Relaxed structures: Hf4ZrCo5

Films of Hf4ZrCo5 with (110) faces were cut to different thicknesses. Each has the bulk's composition, and bare surfaces. The in-plane lattice was held at the bulk's, and all atoms relaxed.

The (110) surface of Hf4ZrCo5 (P4/mmm), 4.4 Å film, spin-polarized, relaxed in PBEsol:
20
Lattice="15.6446 0 0 0 4.411 0 0 0 15.2055" pbc="T T F"
Zr 0 2.205 6.45
Hf 3.145 2.205 6.485
Hf 6.26 2.205 6.485
Hf 9.385 2.205 6.485
Hf 12.5 2.205 6.485
Co 1.575 0 6.824
Co 4.703 0 6.8
Co 7.822 0 6.804
Co 10.941 0 6.8
Co 14.07 0 6.824
Co 1.575 2.205 8.382
Co 4.703 2.205 8.405
Co 7.822 2.205 8.401
Co 10.941 2.205 8.405
Co 14.07 2.205 8.382
Hf 3.145 0 8.72
Hf 6.26 0 8.721
Hf 9.385 0 8.721
Hf 12.5 0 8.72
Zr 0 0 8.755

The (110) surface of Hf4ZrCo5 (P4/mmm), 4.4 Å film, spin-polarized, relaxed in r2SCAN (doubtful):
20
Lattice="15.911 0 0 0 4.4914 0 0 0 15.2055" pbc="T T F"
Zr 0 2.246 6.439
Hf 3.211 2.246 6.481
Hf 6.371 2.246 6.482
Hf 9.54 2.246 6.482
Hf 12.7 2.246 6.481
Co 1.611 0 6.811
Co 4.788 0 6.784
Co 7.955 0 6.787
Co 11.123 0 6.784
Co 14.3 0 6.811
Co 1.611 2.246 8.394
Co 4.788 2.246 8.421
Co 7.955 2.246 8.418
Co 11.123 2.246 8.421
Co 14.3 2.246 8.394
Hf 3.211 0 8.725
Hf 6.371 0 8.724
Hf 9.54 0 8.724
Hf 12.7 0 8.725
Zr 0 0 8.766

The (110) surface of Hf4ZrCo5 (P4/mmm), 6.6 Å film, spin-polarized, relaxed in PBEsol:
30
Lattice="15.6446 0 0 0 4.411 0 0 0 17.411" pbc="T T F"
Zr 0 2.205 6.425
Hf 3.147 2.205 6.488
Hf 6.264 2.205 6.479
Hf 9.381 2.205 6.479
Hf 12.498 2.205 6.488
Co 1.58 0 6.74
Co 4.704 0 6.736
Co 7.822 0 6.737
Co 10.94 0 6.736
Co 14.065 0 6.74
Zr 0 0 8.705
Hf 3.147 0 8.705
Hf 6.263 0 8.705
Hf 9.382 0 8.705
Hf 12.497 0 8.705
Co 1.605 2.205 8.705
Co 4.705 2.205 8.705
Co 7.822 2.205 8.705
Co 10.94 2.205 8.705
Co 14.039 2.205 8.705
Co 1.58 0 10.671
Co 4.704 0 10.675
Co 7.822 0 10.674
Co 10.94 0 10.675
Co 14.065 0 10.671
Hf 3.147 2.205 10.923
Hf 6.264 2.205 10.932
Hf 9.381 2.205 10.932
Hf 12.498 2.205 10.923
Zr 0 2.205 10.986

The (110) surface of Hf4ZrCo5 (P4/mmm), 6.6 Å film, spin-polarized, relaxed in r2SCAN (doubtful):
30
Lattice="15.911 0 0 0 4.4914 0 0 0 17.411" pbc="T T F"
Zr 0 2.246 6.377
Hf 3.198 2.246 6.466
Hf 6.372 2.246 6.456
Hf 9.539 2.246 6.456
Hf 12.713 2.246 6.466
Co 1.621 0 6.68
Co 4.786 0 6.687
Co 7.955 0 6.687
Co 11.125 0 6.687
Co 14.29 0 6.68
Zr 0 0 8.705
Hf 3.199 0 8.705
Hf 6.369 0 8.705
Hf 9.542 0 8.705
Hf 12.712 0 8.705
Co 1.623 2.246 8.705
Co 4.785 2.246 8.705
Co 7.955 2.246 8.705
Co 11.126 2.246 8.705
Co 14.288 2.246 8.705
Co 1.621 0 10.731
Co 4.786 0 10.724
Co 7.955 0 10.724
Co 11.125 0 10.724
Co 14.29 0 10.731
Hf 3.198 2.246 10.945
Hf 12.713 2.246 10.945
Zr 0 2.246 11.034
Hf 6.372 2.246 10.955
Hf 9.539 2.246 10.955

The (110) surface of Hf4ZrCo5 (P4/mmm), 8.8 Å film, spin-polarized, relaxed in PBEsol:
40
Lattice="15.6446 0 0 0 4.411 0 0 0 19.6164" pbc="T T F"
Zr 0 2.205 6.414
Hf 3.145 2.205 6.487
Hf 6.262 2.205 6.486
Hf 9.382 2.205 6.486
Hf 12.5 2.205 6.487
Co 1.582 0 6.763
Co 4.704 0 6.776
Co 7.822 0 6.77
Co 10.941 0 6.776
Co 14.062 0 6.763
Co 1.589 2.205 8.588
Co 4.7 2.205 8.636
Co 7.822 2.205 8.622
Co 10.944 2.205 8.636
Co 14.056 2.205 8.588
Zr 0 0 8.695
Hf 3.133 0 8.718
Hf 6.26 0 8.715
Hf 9.384 0 8.715
Hf 12.511 0 8.718
Zr 0 2.205 10.922
Hf 3.133 2.205 10.899
Hf 6.26 2.205 10.902
Hf 9.384 2.205 10.902
Hf 12.511 2.205 10.899
Co 1.589 0 11.028
Co 4.7 0 10.981
Co 7.822 0 10.995
Co 10.944 0 10.981
Co 14.056 0 11.028
Co 4.704 2.205 12.84
Co 7.822 2.205 12.846
Co 10.941 2.205 12.84
Co 1.582 2.205 12.854
Co 14.062 2.205 12.854
Hf 3.145 0 13.13
Hf 6.262 0 13.131
Hf 9.382 0 13.131
Hf 12.5 0 13.13
Zr 0 0 13.202
